Crystal record: LiPbBi (P4/nmm)

This crystal was built from LiPbSb (P4/nmm) by replacing Sb by Bi.

How was it computed?
We optimised the atoms and lattice with plane-wave PBEsol in VASP, keeping the symmetry. For comparison we relaxed it with the machine-learned potential PET-OMAD-S+D3(BJ), r2SCAN (VASP) and mBEEF (VASP).

Computing times, on virtual CPUs of a shared Intel Xeon server
Method | k-points | One run
PBEsol (VASP) | 5×5×4 | 51 s on 1 CPU
r2SCAN (VASP) | 5×5×4 | 2 min on 1 CPU
mBEEF (VASP) | 5×5×4 | 2.6 min on 1 CPU
PET-OMAD-S+D3(BJ) | n/a | under 1 s on 1 CPU
One run is the wall time to compute the 6-atom cell from scratch, at fixed geometry with those k-points, plus any analysis of its bands, orbitals and charges, which differs between methods.

Spin-orbit coupling is left out of the properties listed below, though the crystal holds Bi and Pb. mBEEF is a meta-GGA that was fitted to molecules, solids and adsorption together. mBEEF typically makes a semiconductor's gap 0.5 eV too narrow. A review of the runs doubts the band gap from r2SCAN (VASP), as the k-points may have missed a band edge, or a crossing of bands.

What does the calculation predict?
Band gap (eV): PBEsol gives 0.00, r2SCAN gives 0.16, mBEEF gives 0.00
Formation energy (eV/atom): PBEsol gives −0.251, PET-OMAD-S+D3(BJ) gives −0.269, r2SCAN gives −0.304, mBEEF gives −0.298
Volume per atom (Å³): PBEsol gives 26.31, PET-OMAD-S+D3(BJ) gives 24.80, r2SCAN gives 27.26, mBEEF gives 25.95
Bulk modulus (GPa): PBEsol gives 39, PET-OMAD-S+D3(BJ) gives 43
Shear modulus (GPa): PBEsol gives 18, PET-OMAD-S+D3(BJ) gives 14
Debye temperature from elasticity (K): PBEsol gives 159, PET-OMAD-S+D3(BJ) gives 140

It has no band gap in PBEsol.

What is known of its stability?
At 0 K, PBEsol finds no imaginary vibration at the zone centre, though PBEsol in the program GPAW finds a vibration that is very soft or unstable.

Where are the atoms?
The crystal is tetragonal (P4/nmm). Its primitive cell in POSCAR format:
LiPbBi
1.0
4.7405 0 0
0 4.7405 0
0 0 7.0242
Li Bi Pb
2 2 2
Direct
0 0 0
0.5 0.5 0
0.5 0 0.7558
0 0.5 0.2442
0.5 0 0.3109
0 0.5 0.6891